Relaxed structures: Nb2AlC

In strained Nb2AlC, one Al atom in 8 was replaced by Si or Cd. All runs used one cell of 32 atoms, in which the atoms and the lattice normal to the strained plane relaxed.

Si substituting for Al in Nb2AlC (P63/mmc), under -0.75% of biaxial strain in the (0001) plane (on the ordered crystal's own axes), 1 in 8, relaxed in PBE (GPAW):
{"group": "P-6m2", "cell": {"a": 6.185, "c": 13.9}, "sites": [["Al", "1e", "2/3", "1/3", 0], ["Al", "3j", 0.1669, 0.3338, 0], ["Al", "3k", 0.5032, 0.0064, 0.5], ["C", "2h", "1/3", "2/3", 0.2525], ["C", "6n", 0.3324, 0.1662, 0.2513], ["Nb", "2g", 0, 0, 0.1619], ["Nb", "2i", "2/3", "1/3", 0.3394], ["Nb", "6n", 0.0008, 0.5004, 0.1625], ["Nb", "6n", 0.1655, 0.331, 0.3422], ["Si", "1b", 0, 0, 0.5]]}

Cd substituting for Al in Nb2AlC (P63/mmc), under -0.75% of biaxial strain in the (0001) plane (on the ordered crystal's own axes), 1 in 8, relaxed in PBE (GPAW):
{"group": "P-6m2", "cell": {"a": 6.185, "c": 14.126}, "sites": [["Al", "1e", "2/3", "1/3", 0], ["Al", "3j", 0.1663, 0.3327, 0], ["Al", "3k", 0.0035, 0.5018, 0.5], ["C", "2h", "1/3", "2/3", 0.248], ["C", "6n", 0.3338, 0.1669, 0.2485], ["Cd", "1b", 0, 0, 0.5], ["Nb", "2g", 0, 0, 0.16], ["Nb", "2i", "2/3", "1/3", 0.3374], ["Nb", "6n", 0.1675, 0.335, 0.3353], ["Nb", "6n", 0.5003, 0.0006, 0.1597]]}
